Relaxed structures: SrCaZn2Sn2

In SrCaZn2Sn2, every Zn atom was replaced by Li, Cd or Hg. Each began in the structure of SrCaZn2Sn2, and the atoms and the lattice relaxed within its symmetry.

SrCaZn2Sn2 (P3m1), relaxed in BEEF-vdW (VASP):
{"group": "P3m1", "cell": {"a": 4.755, "c": 8.179}, "sites": [["Ca", "1a", 0, 0, 0.4975], ["Sn", "1b", "1/3", "2/3", 0.7141], ["Sn", "1c", "2/3", "1/3", 0.2399], ["Sr", "1a", 0, 0, 0.001], ["Zn", "1b", "1/3", "2/3", 0.3133], ["Zn", "1c", "2/3", "1/3", 0.7708]]}

SrCaLi2Sn2 (P-3m1), relaxed in BEEF-vdW (VASP):
{"group": "P-3m1", "cell": {"a": 4.974, "c": 7.729}, "sites": [["Ca", "1b", 0, 0, 0.5], ["Li", "2d", "1/3", "2/3", 0.3034], ["Sn", "2d", "1/3", "2/3", 0.7198], ["Sr", "1a", 0, 0, 0]]}

SrCaLi2Sn2 (P-3m1), relaxed in r2SCAN (our DFT code):
{"group": "P-3m1", "cell": {"a": 4.938, "c": 7.697}, "sites": [["Ca", "1b", 0, 0, 0.5], ["Li", "2d", "1/3", "2/3", 0.3076], ["Sn", "2d", "1/3", "2/3", 0.7179], ["Sr", "1a", 0, 0, 0]]}

SrCaLi2Sn2 (P-3m1), relaxed in HSE06 (our DFT code):
{"group": "P-3m1", "cell": {"a": 4.954, "c": 7.66}, "sites": [["Ca", "1b", 0, 0, 0.5], ["Li", "2d", "1/3", "2/3", 0.3029], ["Sn", "2d", "1/3", "2/3", 0.718], ["Sr", "1a", 0, 0, 0]]}

SrCaCd2Sn2 (P3m1), relaxed in BEEF-vdW (VASP):
{"group": "P3m1", "cell": {"a": 5.017, "c": 8.071}, "sites": [["Ca", "1a", 0, 0, 0.503], ["Cd", "1b", "1/3", "2/3", 0.3119], ["Cd", "1c", "2/3", "1/3", 0.7927], ["Sn", "1b", "1/3", "2/3", 0.7052], ["Sn", "1c", "2/3", "1/3", 0.2189], ["Sr", "1a", 0, 0, 0.0049]]}

SrCaCd2Sn2 (P3m1), relaxed in r2SCAN (our DFT code):
{"group": "P3m1", "cell": {"a": 4.911, "c": 8.006}, "sites": [["Ca", "1a", 0, 0, 0.5025], ["Cd", "1b", "1/3", "2/3", 0.3135], ["Cd", "1c", "2/3", "1/3", 0.7911], ["Sn", "1b", "1/3", "2/3", 0.7046], ["Sn", "1c", "2/3", "1/3", 0.2201], ["Sr", "1a", 0, 0, 0.0048]]}

SrCaCd2Sn2 (P3m1), relaxed in HSE06 (our DFT code):
{"group": "P3m1", "cell": {"a": 4.929, "c": 7.983}, "sites": [["Ca", "1a", 0, 0, 0.5035], ["Cd", "1b", "1/3", "2/3", 0.3121], ["Cd", "1c", "2/3", "1/3", 0.7919], ["Sn", "1b", "1/3", "2/3", 0.7049], ["Sn", "1c", "2/3", "1/3", 0.2184], ["Sr", "1a", 0, 0, 0.0058]]}

SrCaHg2Sn2 (P3m1), relaxed in BEEF-vdW (VASP):
{"group": "P3m1", "cell": {"a": 5.017, "c": 8.15}, "sites": [["Ca", "1a", 0, 0, 0.4977], ["Hg", "1b", "1/3", "2/3", 0.3161], ["Hg", "1c", "2/3", "1/3", 0.7962], ["Sn", "1b", "1/3", "2/3", 0.7064], ["Sn", "1c", "2/3", "1/3", 0.22], ["Sr", "1a", 0, 0, 0.0002]]}

SrCaHg2Sn2 (P3m1), relaxed in r2SCAN (our DFT code):
{"group": "P3m1", "cell": {"a": 4.884, "c": 8.062}, "sites": [["Ca", "1a", 0, 0, 0.4974], ["Hg", "1b", "1/3", "2/3", 0.3177], ["Hg", "1c", "2/3", "1/3", 0.7919], ["Sn", "1b", "1/3", "2/3", 0.7065], ["Sn", "1c", "2/3", "1/3", 0.2223], ["Sr", "1a", 0, 0, 0.0008]]}

SrCaHg2Sn2 (P3m1), relaxed in HSE12s (our DFT code):
{"group": "P3m1", "cell": {"a": 4.904, "c": 8.04}, "sites": [["Ca", "1a", 0, 0, 0.4987], ["Hg", "1b", "1/3", "2/3", 0.3152], ["Hg", "1c", "2/3", "1/3", 0.7928], ["Sn", "1b", "1/3", "2/3", 0.7071], ["Sn", "1c", "2/3", "1/3", 0.2208], ["Sr", "1a", 0, 0, 0.002]]}

SrCaHg2Sn2 (P3m1), relaxed in HSE06 (our DFT code):
{"group": "P3m1", "cell": {"a": 4.898, "c": 8.02}, "sites": [["Ca", "1a", 0, 0, 0.4987], ["Hg", "1b", "1/3", "2/3", 0.316], ["Hg", "1c", "2/3", "1/3", 0.793], ["Sn", "1b", "1/3", "2/3", 0.7065], ["Sn", "1c", "2/3", "1/3", 0.2203], ["Sr", "1a", 0, 0, 0.0021]]}

SrCaCd2Sn2 (P3m1), held on the lattice of SrCaZn2Sn2, relaxed in PBEsol (our DFT code):
{"group": "P3m1", "cell": {"a": 4.652, "c": 7.792}, "sites": [["Ca", "1a", 0, 0, 0.5028], ["Cd", "1b", "1/3", "2/3", 0.3126], ["Cd", "1c", "2/3", "1/3", 0.7907], ["Sn", "1b", "1/3", "2/3", 0.7053], ["Sn", "1c", "2/3", "1/3", 0.2208], ["Sr", "1a", 0, 0, 0.0044]]}

SrCaCd2Sn2 (P3m1), held on the lattice of SrCaZn2Sn2, relaxed in BEEF-vdW (VASP):
{"group": "P3m1", "cell": {"a": 4.754, "c": 8.181}, "sites": [["Ca", "1a", 0, 0, 0.5035], ["Cd", "1b", "1/3", "2/3", 0.3129], ["Cd", "1c", "2/3", "1/3", 0.7889], ["Sn", "1b", "1/3", "2/3", 0.7042], ["Sn", "1c", "2/3", "1/3", 0.2214], ["Sr", "1a", 0, 0, 0.0057]]}

SrCaCd2Sn2 (P3m1), held on the lattice of SrCaZn2Sn2, relaxed in r2SCAN (our DFT code) (doubtful: it relaxed to a cell whose proportions differ from the given one's by over 8%):
{"group": "P3m1", "cell": {"a": 4.577, "c": 8.787}, "sites": [["Ca", "1a", 0, 0, 0.5033], ["Cd", "1b", "1/3", "2/3", 0.3101], ["Cd", "1c", "2/3", "1/3", 0.7711], ["Sn", "1b", "1/3", "2/3", 0.7099], ["Sn", "1c", "2/3", "1/3", 0.2354], ["Sr", "1a", 0, 0, 0.0066]]}

SrCaCd2Sn2 (P3m1), held on the lattice of SrCaZn2Sn2, relaxed in HSE06 (our DFT code) (doubtful: it relaxed to a cell whose proportions differ from the given one's by over 8%):
{"group": "P3m1", "cell": {"a": 4.612, "c": 8.758}, "sites": [["Ca", "1a", 0, 0, 0.5041], ["Cd", "1b", "1/3", "2/3", 0.3089], ["Cd", "1c", "2/3", "1/3", 0.7691], ["Sn", "1b", "1/3", "2/3", 0.7109], ["Sn", "1c", "2/3", "1/3", 0.2354], ["Sr", "1a", 0, 0, 0.0083]]}
